Computed properties of HfZrAg (Immm)

This crystal was modelled from HfZrAg (P4/mmm) by rearranging the Zr and Hf atoms into a pattern of space group Immm.

How was it computed?
Structure relaxed by r2SCAN in the program VASP. Also run on that structure: SG4 (VASP). Relaxed separately: PBEsol (VASP) and the machine-learned potential PET-MAD-S 1.6.

Computing times, on virtual CPUs of a shared AMD EPYC server
Method | k-points | One run
r2SCAN (VASP) | 7×7×7 | 3.1 min on 16 CPUs
PBEsol (VASP) | 7×7×7 | 3.9 min on 8 CPUs
SG4 (VASP) | 7×7×7 | 6.5 min on 4 CPUs
PET-MAD-S 1.6 | n/a | under 1 s on 1 CPU
One run is the wall time to compute the 12-atom cell from scratch, at fixed geometry with those k-points, plus any analysis of its bands, orbitals and charges, which differs between methods.

SG4 is a GGA for solids, built on the semiclassical atom's expansion to fourth order. The density of states is a broadened average over interpolated bands, and can be 20% or more from the value at the Fermi level itself.

Where are the atoms?
The crystal is orthorhombic, Immm (No. 71), with a = 4.565 Å, b = 4.568 Å, c = 23.973 Å. Its sites are Zr 4j (0, 1/2, 0.1685), 4i (0, 0, 0.4182); Hf 4j (1/2, 0, 0.1677), 4i (0, 0, 0.0819); Ag 4i (0, 0, 0.2499), 2d (0, 1/2, 0), 2b (1/2, 0, 0).

What is known of its stability?
At 0 K, PET-MAD-S 1.6 finds no imaginary vibration in a supercell of 48 atoms. In r2SCAN another ordering, of space group I4mm, lies 6 meV/atom lower.

What does the calculation predict?
Method | Formation energy (eV/atom) | Volume per atom (Å³) | Bulk modulus (GPa) | Density of states within 0.4 eV of E_F (states/eV per atom)
r2SCAN | −0.107 | 20.83 | n/a | 0.54
PBEsol | −0.126 | 20.21 | n/a | 0.66
PET-MAD-S 1.6 | −0.101 | 20.88 | 101 | n/a
SG4 | n/a | n/a | n/a | 0.64

It has no band gap in r2SCAN.